Computed properties of Pt10AuAlP2 (Pmmm)

The starting structure is that of Pt5HgP (P4/mmm), with Hg replaced by equal parts of Au and Al in one ordered arrangement.

VASP relaxed the cell in PBE, with PBE PAW potentials (Al, P, Pt, Au), a 450 eV cutoff, Gaussian smearing of 0.1 eV. A copy was also relaxed with the machine-learned potential MACE-MPA-0.

Computing times, on virtual CPUs of a shared server
Method | k-points | One run
PBE (VASP) | 9×5×4 | 4 min on 2 CPUs
MACE-MPA-0 | n/a | under 1 s on 1 CPU
One run is the wall time to compute the 14-atom cell from scratch, at fixed geometry with those k-points, plus any analysis of its bands, orbitals and charges, which differs between methods.

The density of states is a broadened average over interpolated bands, and can be 20% or more from the value at the Fermi level itself. The orbitals' densities at the program's own Fermi level add up to more than the PBE density of states. Two such values in three are over 10% too low, and some by half. The formation energy's elemental references include orthorhombic P.

{"space_group": "Pmmm (No. 47)", "abc_angstrom": [3.91, 7.088, 7.901], "angles": [90, 90, 90], "sites": [["Al", "1d", 0.5, 0, 0.5], ["P", "2r", 0, 0.5, 0.2474], ["Pt", "4v", 0.5, 0.2941, 0.2528], ["Pt", "2m", 0, 0.2956, 0], ["Pt", "2q", 0, 0, 0.2707], ["Pt", "2n", 0, 0.2986, 0.5], ["Au", "1b", 0.5, 0, 0]]}

At 0 K, MACE-MPA-0 finds no imaginary vibration in a supercell of 28 atoms.

Property | PBE | MACE-MPA-0
Formation energy (eV/atom) | −0.390 | −0.408
Volume per atom (Å³) | 15.64 | 15.53
Bulk modulus (GPa) | n/a | 217
Density of states within 0.4 eV of E_F (states/eV per atom) | 0.46 | n/a

It has no band gap in PBE, and the states at the Fermi level are mainly Pt d.